InZrN2 (Fd-3m)

InZrN2 was modelled from YZrN2 (P4/mmm) by replacing Y by In, then rearranging the In and Zr atoms into a pattern of space group Fd-3m.

VASP relaxed the cell in r2SCAN, with PBE PAW potentials (N, Zr_sv, In_d), a 520 eV cutoff, Gaussian smearing of 0.1 eV. That geometry also served for the hybrid HSE06 (VASP). A copy was also relaxed with the machine-learned potential MACE-MPA-0.

Computing times, on virtual CPUs of a shared Intel Xeon server
Method | k-points | One run
r2SCAN (VASP) | 7×7×7 | not given
r2SCAN (GPAW) | 7×7×7 | 28 min on 8 CPUs
MS-B86bl (VASP) | 7×7×7 | not given
HSE06 (VASP) | 6×6×6 | not given
MACE-MPA-0 | n/a | under 1 s on 1 CPU
One run is the wall time to compute the 16-atom cell from scratch, at fixed geometry with those k-points, plus any analysis of its bands, orbitals and charges, which differs between methods. HSE06 (VASP) takes its exact exchange from every second k-point along each axis.

HSE06 tends to make a metal's bands too wide and its moments too large, so a GGA is often nearer to measurement. The density of states is a broadened average over interpolated bands, and can be 20% or more from the value at the Fermi level itself.

The crystal is cubic, Fd-3m (No. 227, origin choice 1), with a = 9.288 Å. Its sites are N 32e (0.124, 0.124, 0.376); In 16c (0.125, 0.125, 0.125); Zr 16d (0.125, 0.125, 0.625).

At 0 K, MACE-MPA-0 finds it unstable, with imaginary vibration at the zone centre (down to 28i cm⁻¹). In r2SCAN another ordering, of space group P4/mmm, lies 48 meV/atom lower.

Formation energy (eV/atom): r2SCAN gives −0.747, MACE-MPA-0 gives −0.509
Volume per atom (Å³): r2SCAN gives 12.52, MACE-MPA-0 gives 12.90
Bulk modulus (GPa): MACE-MPA-0 gives 119
Density of states within 0.4 eV of E_F (states/eV per atom): r2SCAN gives 0.36, HSE06 gives 0.30

It has no band gap in r2SCAN, and the states at the Fermi level are mainly Zr d. It has none in HSE06 either.